Relaxed structures: MnB2

One point defect at a time was put into MnB2: B vacancy; Mn vacancy; N interstitial. The perfect cell has 24 atoms. Its lattice was held, and the atoms relaxed.

A neutral N interstitial in MnB2 (P6/mmm), 24-atom cell, spin-polarized, relaxed in PBEsol (VASP):
{"group": "Amm2", "cell": {"a": 5.762, "b": 5.974, "c": 10.347}, "sites": [["B", "4c", 0.2336, 0, 0.159], ["B", "4c", 0.2363, 0, 0.6649], ["B", "4c", 0.2455, 0, 0.8316], ["B", "4c", 0.2465, 0, 0.3345], ["B", "8f", 0.2342, 0.2403, 0.9185], ["B", "8f", 0.2449, 0.2492, 0.0818], ["Mn", "2a", 0, 0, 0.498], ["Mn", "2a", 0, 0, 0.999], ["Mn", "2b", 0.5, 0, 0.5145], ["Mn", "2b", 0.5, 0, 0.9964], ["Mn", "4d", 0, 0.2409, 0.2522], ["Mn", "4e", 0.5, 0.2164, 0.7334], ["N", "2b", 0.5, 0, 0.3229]]}
